Crystal record: RhPtO4 (P3m1)

The starting structure is that of PtO2 (P6_3mc), with 1/2 of the Pt replaced by Rh in one ordered arrangement.

The geometry is from PBE+D3(BJ) (VASP, 520 eV cutoff) under symmetry constraints.

Computing times, on virtual CPUs of a shared server
Method | k-points | One run
PBE+D3(BJ) (VASP) | 15×15×5 | not given
r2SCAN (GPAW) | 15×15×5 | 13 min on 8 CPUs
One run is the wall time to compute the 6-atom cell from scratch, at fixed geometry with those k-points, plus any analysis of its bands, orbitals and charges, which differs between methods.

The density of states is a broadened average over interpolated bands, and can be 20% or more from the value at the Fermi level itself.

Property | PBE+D3(BJ)
Formation energy (eV/atom) | −0.545
Volume per atom (Å³) | 11.90
Density of states at E_F (states/eV per atom) | 0.58

It has no band gap in PBE+D3(BJ), and the states at the Fermi level are mainly Rh d and O p. In GPAW, PBE+D3(BJ) gives a formation energy of −0.476 eV/atom.

data_RhPtO4
_symmetry_space_group_name_H-M 'P3m1'
_symmetry_Int_Tables_number 156
_cell_length_a 3.11
_cell_length_b 3.11
_cell_length_c 8.527
_cell_angle_alpha 90
_cell_angle_beta 90
_cell_angle_gamma 120
loop_
_atom_site_label
_atom_site_fract_x
_atom_site_fract_y
_atom_site_fract_z
O1 0.3333 0.6667 0.8939
O2 0.3333 0.6667 0.387
O3 0.6667 0.3333 0.6128
O4 0 0 0.1061
Rh1 0.6667 0.3333 0.0002
Pt1 0 0 0.5